Computed properties of RbLiSiF6 (P312)

This crystal was modelled from RbLiGeF6 (P312) by replacing Ge by Si.

HSE06: hybrid DFT (VASP), gave the structure
G0W0@PBEsol: many-body GW (VASP), at the HSE06 geometry
r2SCAN: meta-GGA DFT (VASP), relaxed for itself

Computing times, on virtual CPUs of a shared Intel Xeon server
Method | k-points | One run
HSE06 (VASP) | 4×4×3 | not given
r2SCAN (VASP) | 6×6×4 | not given
MS2 (GPAW) | 6×6×4 | 3.3 min on 2 CPUs
r2SCANh (VASP) | 3×3×3 | not given
G0W0@PBEsol (VASP) | 4×4×3 | not given
evGW@r2SCAN (VASP) | 3×3×2 | not given
RPA@r2SCAN (VASP) | n/a | not given
G0W0+BSE (VASP) | 4×4×3 | not given
One run is the wall time to compute the 9-atom cell from scratch, at fixed geometry with those k-points, plus any analysis of its bands, orbitals and charges, which differs between methods. Semilocal runs correct the energies, forces and stresses of HSE06 (VASP) for a coarse k-mesh, and a single run's time leaves them out. The time of a method with +BSE in its name includes its semilocal bands and screening, but not the run whose gap it borrows. The RPA's time for a cell covers about twenty starts of its program, on the primitive cell and several k-meshes, which count as one run.

The G0W0@PBEsol gap is rough, as its basis and k-mesh aren't fully converged. The HSE06 k-mesh is coarse, which can put its gap about 0.05 eV off.

The crystal is trigonal (P312). Its primitive cell in fractional coordinates:
a, b, c = 5.075, 5.075, 6.005 Å; α, β, γ = 90°, 90°, 120°
Li 0.3333 0.6667 0.5
F 0.4026 0.0504 0.6626
F 0.9496 0.3522 0.6626
F 0.6478 0.5974 0.6626
F 0.9496 0.5974 0.3374
F 0.6478 0.0504 0.3374
F 0.4026 0.3522 0.3374
Si 0.6667 0.3333 0.5
Rb 0 0 0

Rb has 6 F at 2.80 Å; Li has 6 F at 2.05 Å; Si has 6 F at 1.70 Å.

Property | HSE06 | G0W0@PBEsol | r2SCAN
Band gap (eV) | 9.29 | 11.38 | 8.05
Formation energy (eV/atom) | −3.283 | n/a | −3.393
Volume per atom (Å³) | 14.88 | n/a | 14.45
Harmonic-mean electron mass (m_e) | 0.639 | n/a | 0.644

In HSE06 the gap is indirect; the conduction edge is mainly F s, Rb s and Si s. evGW@r2SCAN tends to overestimate gaps. The self-consistent evGW@r2SCAN in the program VASP gives a band gap of 12.80 eV. LMBJ in the program VASP has no result, as it failed a test of convergence. Excitons were added by the Bethe-Salpeter equation (G0W0+BSE, in VASP), on PBEsol bands moved rigidly to the gap of G0W0@PBEsol. In tests, such excitons' binding energies lay up to 35% above those of published calculations. The ions are held still. In a polar crystal their screening weakens the real binding, at times severalfold if it is well under 1 eV. The equation's k-mesh and limited bands can put its refractive index 5% off, or 10% near the absorption edge. Too narrow a borrowed gap puts the excitons too low by as much, and an index too high. In G0W0+BSE, the lowest direct exciton's binding energy is 2.04 eV and the mean refractive index at 589 nm is 1.36. The binding energy counts from the smallest direct gap, and that exciton is dark or weak.

At 0 K, the machine-learned potential PET-MAD-S 1.6 finds no imaginary vibration in a supercell of 72 atoms. The RPA's numerical error is about 5 meV per atom in a crystal with a clear gap and 15 in one without, or at times three times that, so it doesn't resolve smaller differences. In RPA@r2SCAN (VASP), at the HSE06 geometry, this crystal's formation energy from the elements is −3.346 eV/atom.